Computed properties of Hf5Pt3 (P4/mmm)

This crystal was built from Hf5Pd3 (P4/mmm) by replacing Pd by Pt.

r2SCAN: meta-GGA DFT (VASP), gave the structure
PBEsol: plane-wave DFT (VASP), relaxed for itself
PET-OMat-S: machine-learned potential, relaxed for itself
BEEF-vdW: plane-wave DFT (VASP), relaxed for itself

Computing times, on virtual CPUs of a shared Intel Xeon server
Method | k-points | One run
r2SCAN (VASP) | 12×12×3 | 3.4 min on 8 CPUs
PBEsol (VASP) | 12×12×3 | 4 min on 1 CPU
BEEF-vdW (VASP) | 12×12×3 | 2.7 min on 2 CPUs
PET-OMat-S | n/a | under 1 s on 1 CPU
One run is the wall time to compute the 8-atom cell from scratch, at fixed geometry with those k-points, plus any analysis of its bands, orbitals and charges, which differs between methods.

BEEF-vdW is a GGA with nonlocal correlation for dispersion forces, fitted with surface chemistry in mind. The density of states is a broadened average over interpolated bands, and can be 20% or more from the value at the Fermi level itself.

The crystal is tetragonal (P4/mmm). Its primitive cell in extended XYZ format, in Å:
8
Lattice="3.2882 0 0 0 3.2882 0 0 0 14.042" pbc="T T T"
Pt 0 0 7.021
Pt 1.644 1.644 1.607
Pt 1.644 1.644 12.435
Hf 0 0 0
Hf 0 0 3.362
Hf 0 0 10.68
Hf 1.644 1.644 5.352
Hf 1.644 1.644 8.69

At 0 K, PET-OMat-S finds a vibration that is very soft or unstable.

Method | Formation energy (eV/atom) | Volume per atom (Å³) | Bulk modulus (GPa) | Density of states at E_F (states/eV per atom)
r2SCAN | −0.872 | 18.98 | n/a | 0.57
PBEsol | −0.809 | 18.57 | n/a | 0.66
PET-OMat-S | −0.812 | 19.30 | 153 | n/a
BEEF-vdW | −0.784 | 19.42 | n/a | 0.67

It has no band gap in r2SCAN, and the states at the Fermi level are mainly Hf d and Pt d.